Trigonal PbTiN2 from first principles

The starting structure is that of InN (P6_3mc), with In replaced by equal parts of Pb and Ti in one ordered arrangement.

Method
Structure relaxed by PBE+D3(BJ) in our DFT code. Also run on that structure: the hybrid HSE06 (VASP). Relaxed separately: the machine-learned potential PET-MAD-S 1.6+D3(BJ).

Computing times, on virtual CPUs of a shared Intel Xeon (Granite Rapids) server
Method | k-points | One run
PBE+D3(BJ) (our DFT code) | 11×11×4 | 29 s on 1 CPU
r2SCAN+rVV10 (VASP) | 11×11×4 | not given
HSE06 (VASP) | 6×6×2 | not given
PET-MAD-S 1.6+D3(BJ) | n/a | under 1 s on 1 CPU
One run is the wall time to compute the 4-atom cell from scratch, at fixed geometry with those k-points, plus any analysis of its bands, orbitals and charges, which differs between methods.

A machine-learned potential finds that this structure, once disturbed, distorts and gains at least 10 meV per atom. Spin-orbit coupling is left out of the properties listed below, though the crystal holds Pb.

Structure
The crystal is trigonal (P3m1). Its primitive cell in fractional coordinates:
a, b, c = 3.334, 3.334, 7.091 Å; α, β, γ = 90°, 90°, 120°
N 0 0 0.7937
N 0.6667 0.3333 0.4677
Ti 0 0 0.5269
Pb 0.6667 0.3333 0.9717

Ti has 4 N at 1.89 to 1.97 Å; Pb has 3 N at 2.30 Å.

Stability
At 0 K, PBE+D3(BJ) finds it unstable against strain.

Properties
Band gap (eV): PBE+D3(BJ) gives 0.42, HSE06 gives 1.02
Formation energy (eV/atom): PBE+D3(BJ) gives −0.463, PET-MAD-S 1.6+D3(BJ) gives −0.670
Volume per atom (Å³): PBE+D3(BJ) gives 17.06, PET-MAD-S 1.6+D3(BJ) gives 16.69
Harmonic-mean electron mass (m_e): PBE+D3(BJ) gives 0.467
Harmonic-mean hole mass (m_e): PBE+D3(BJ) gives 0.48
Highest TO phonon at Γ (cm⁻¹): PBE+D3(BJ) gives 759, PET-MAD-S 1.6+D3(BJ) gives 750

In PBE+D3(BJ) the gap is indirect; the valence edge is mainly N p; the conduction edge is mainly Ti d.